In2Al2SbAs3 (Fmm2)

In2Al2SbAs3 was modelled from InAlSb2 (P-4m2; itself made from AlSb by substitution) by replacing 75% of the Sb by As in an ordered pattern.

Method
The geometry is from PBE (VASP, 450 eV cutoff) under symmetry constraints. Single-point runs followed with the hybrid HSE06@PBE (GPAW). Values from the machine-learned potential PET-OMAD-S follow a separate relaxation.

Computing times, on virtual CPUs of a shared server
Method | k-points | One run
PBE (VASP) | 4×4×4 | not given
HSE06@PBE (GPAW) | 2×2×2 | 72 s on 2 CPUs
PET-OMAD-S | n/a | under 1 s on 1 CPU
One run is the wall time to compute the 8-atom cell from scratch, at fixed geometry with those k-points, plus any analysis of its bands, orbitals and charges, which differs between methods.

Structure
The crystal is orthorhombic (Fmm2). Its primitive cell in fractional coordinates:
a, b, c = 6.066, 6.066, 7.442 Å; α, β, γ = 114.2°, 114.2°, 89.66°
Al 0.0167 0.0167 0.0083
Al 0.4916 0.4916 0.0083
In 0.2347 0.7562 0.491
In 0.7562 0.2347 0.491
As 0.3647 0.8647 0.2295
As 0.8647 0.3647 0.2295
As 0.1359 0.1359 0.7719
Sb 0.6353 0.6353 0.7706

Al has 3 As at 2.50 to 2.53 and 1 Sb at 2.68 Å; In has 3 As at 2.66 to 2.68 and 1 Sb at 2.80 Å.

Properties
Band gap (eV): PBE gives 0.28, HSE06@PBE gives 0.90
Formation energy (eV/atom): PBE gives −0.281, PET-OMAD-S gives −0.238
Volume per atom (Å³): PBE gives 27.93, PET-OMAD-S gives 26.87
Bulk modulus (GPa): PET-OMAD-S gives 56

The PBE gap is so narrow that the bands may be crossed or inverted.

Stability
At 0 K, PBE finds no imaginary vibration at the zone centre. Its PBE energy of mixing from InAlSb2 and InAlAs2 in the P-4m2 structure is +15 meV/atom.